Relaxed structures: Sn6Ge3Si5

One point defect at a time was put into Sn6Ge3Si5: Si vacancy (next to 1 Ge and 3 Si); Sn-on-Si antisite (next to 2 Si and 2 Sn); Sn vacancy (site 6 of 6). The perfect cell has 28 atoms. Its lattice was held, and the atoms relaxed.

A neutral Si vacancy (next to 1 Ge and 3 Si) in Sn6Ge3Si5 (P1), 28-atom cell, relaxed in r2SCAN:
27
Lattice="-0.0008 -8.4193 -0.0002 9.2531 -2.104 0.0421 -3.8518 4.2095 9.4944" pbc="T T T"
Si 5.937 -2.145 0.54
Si 5.954 -6.274 0.564
Ge 4.675 -8.417 0.938
Si 4.675 -4.208 0.971
Sn 0.693 -2.048 1.744
Sn 0.661 -6.355 1.76
Sn 8.119 -6.295 2.079
Sn 8.042 -2.103 2.102
Si 3.754 -4.217 3.21
Si 3.7 0.006 3.229
Ge 2.451 -6.277 3.755
Ge 2.468 -2.142 3.763
Sn -1.825 -4.185 4.763
Sn 7.316 -2.113 4.764
Sn 5.584 0.051 5.022
Sn 5.55 -4.242 5.065
Si 1.619 -6.228 6.124
Si 1.616 -2.204 6.131
Sn 0.273 -0.002 6.459
Sn -0.024 -4.224 6.999
Sn 4.738 -0.006 7.708
Sn 4.733 -4.209 7.755
Si 3.179 -6.323 7.916
Si 3.168 -2.099 7.921
Ge -2.038 -2.275 8.848
Ge -0.965 -0.013 8.806
Ge -2.034 2.262 8.815

A neutral Si vacancy (next to 1 Ge and 3 Si) in Sn6Ge3Si5 (P1), 28-atom cell, relaxed in PBE:
27
Lattice="-0.0008 -8.4988 -0.0028 9.3681 -2.1237 0.0504 -3.891 4.2522 9.5855" pbc="T T T"
Si 5.992 -2.17 0.542
Si 6.003 -6.331 0.555
Ge 4.672 -8.499 0.899
Si 4.734 -4.248 0.98
Sn 0.667 -6.416 1.769
Sn 0.696 -2.066 1.755
Sn 8.19 -6.357 2.077
Sn 8.113 -2.119 2.128
Si 3.812 -4.258 3.237
Si 3.758 0.007 3.25
Ge 2.496 -6.342 3.786
Ge 2.513 -2.157 3.794
Sn -1.827 -4.215 4.802
Sn 7.415 -2.135 4.838
Sn 5.603 -4.288 5.142
Sn 5.646 0.064 5.085
Si 1.669 -6.297 6.181
Si 1.671 -2.212 6.188
Sn 0.292 -0.001 6.554
Sn 0.037 -4.262 7.035
Sn 4.813 0.002 7.819
Sn 4.792 -4.251 7.879
Si 3.217 -6.387 8.002
Si 3.212 -2.108 8.006
Ge -2.02 -2.359 8.929
Ge -1 -0.01 8.924
Ge -2.01 2.355 8.902

A neutral Sn-on-Si antisite (next to 2 Si and 2 Sn) in Sn6Ge3Si5 (P1), 28-atom cell, relaxed in r2SCAN:
28
Lattice="-0.0008 -8.4193 -0.0002 9.2531 -2.104 0.0421 -3.8518 4.2095 9.4944" pbc="T T T"
Si 6.008 -6.318 0.652
Si 5.927 -2.101 0.794
Si 4.744 -8.402 1.099
Si 4.771 -4.226 1.108
Sn 0.628 -6.308 1.942
Sn 0.63 -2.11 1.999
Sn 8.108 -6.317 2.18
Sn 8.127 -2.1 2.162
Si 3.793 -4.223 3.283
Si 3.815 0.013 3.299
Ge 2.559 -6.319 3.73
Ge 2.591 -2.101 3.781
Sn -1.873 -0.02 4.75
Sn -1.928 -4.191 4.78
Sn 5.61 -4.183 5.09
Sn 5.652 -0.025 5.112
Si 1.675 -6.312 5.973
Si 1.814 -2.107 6.114
Sn 0.293 -4.186 6.453
Sn 0.308 -0.023 6.463
Sn 4.87 -4.09 7.756
Sn 4.874 -0.119 7.773
Sn 3.258 -6.313 8.002
Si 3.245 -2.105 8.016
Ge -0.813 -4.213 8.862
Ge -0.763 0.005 8.878
Ge -2.119 -2.078 9.081
Ge -2.124 2.079 9.123

A neutral Sn-on-Si antisite (next to 2 Si and 2 Sn) in Sn6Ge3Si5 (P1), 28-atom cell, relaxed in PBE:
28
Lattice="-0.0008 -8.4988 -0.0028 9.3681 -2.1237 0.0504 -3.891 4.2522 9.5855" pbc="T T T"
Si 6.067 -6.377 0.658
Si 5.985 -2.12 0.806
Si 4.809 -8.481 1.112
Si 4.837 -4.266 1.124
Sn 0.639 -6.367 1.962
Sn 0.64 -2.131 2.025
Sn 8.193 -6.377 2.196
Sn 8.213 -2.12 2.178
Si 3.847 -4.261 3.307
Si 3.872 0.015 3.326
Ge 2.605 -6.377 3.764
Ge 2.638 -2.119 3.821
Sn -1.943 -4.226 4.825
Sn -1.882 -0.022 4.795
Sn 5.667 -4.218 5.148
Sn 5.716 -0.027 5.169
Si 1.711 -6.368 6.028
Si 1.857 -2.125 6.179
Sn 0.317 -4.222 6.51
Sn 0.334 -0.022 6.524
Sn 4.928 -4.119 7.85
Sn 4.933 -0.123 7.866
Sn 3.295 -6.37 8.086
Si 3.277 -2.122 8.104
Ge -0.806 -4.251 8.948
Ge -0.753 0.008 8.968
Ge -2.132 -2.093 9.165
Ge -2.139 2.1 9.212

A neutral Sn vacancy (site 6 of 6) in Sn6Ge3Si5 (P1), 28-atom cell, relaxed in r2SCAN:
27
Lattice="-0.0008 -8.4193 -0.0002 9.2531 -2.104 0.0421 -3.8518 4.2095 9.4944" pbc="T T T"
Si 6.119 -6.394 0.485
Si 6.199 -2.183 0.609
Si 4.88 -8.512 0.902
Si 4.874 -4.271 0.883
Sn 0.693 -6.53 2.031
Sn 8.227 -6.405 2.048
Sn 0.621 -2.038 1.989
Sn 7.844 -2.16 2.883
Si 3.977 -4.267 3.127
Si 4 -0.105 3.147
Ge 2.7 -2.178 3.662
Ge 2.793 -6.401 3.754
Sn -1.84 -4.283 4.657
Sn 5.985 -3.916 4.821
Sn 5.995 -0.426 4.826
Si 1.858 -6.475 6.048
Si 1.842 -2.115 5.977
Sn 0.12 -0.082 6.073
Sn 0.442 -4.292 6.305
Sn 4.92 -4.244 7.529
Sn 4.945 -0.127 7.533
Si 3.336 -2.169 7.835
Si 3.418 -6.41 7.878
Ge -0.726 -4.288 8.711
Ge -0.784 -0.073 8.707
Ge -2.13 -2.218 9.045
Ge -2.126 2.067 9.038

A neutral Sn vacancy (site 6 of 6) in Sn6Ge3Si5 (P1), 28-atom cell, relaxed in PBE:
27
Lattice="-0.0008 -8.4988 -0.0028 9.3681 -2.1237 0.0504 -3.891 4.2522 9.5855" pbc="T T T"
Si 6.186 -6.455 0.502
Si 6.258 -2.203 0.597
Si 4.942 -8.592 0.921
Si 4.937 -4.312 0.902
Sn 0.746 -6.595 2.039
Sn 0.66 -2.049 1.998
Sn 8.316 -6.469 2.092
Sn 7.943 -2.172 2.838
Si 4.054 -4.302 3.166
Si 4.078 -0.109 3.19
Ge 2.758 -2.198 3.709
Ge 2.864 -6.461 3.8
Sn -1.894 -4.324 4.736
Sn 6.067 -3.895 4.899
Sn 6.077 -0.489 4.913
Si 1.871 -2.123 6.044
Si 1.884 -6.544 6.102
Sn 0.105 -0.082 6.105
Sn 0.464 -4.33 6.351
Sn 4.955 -4.289 7.618
Sn 4.983 -0.117 7.63
Si 3.363 -2.185 7.928
Si 3.434 -6.469 7.955
Ge -0.719 -4.325 8.793
Ge -0.767 -0.073 8.781
Ge -2.149 -2.229 9.108
Ge -2.139 2.079 9.109
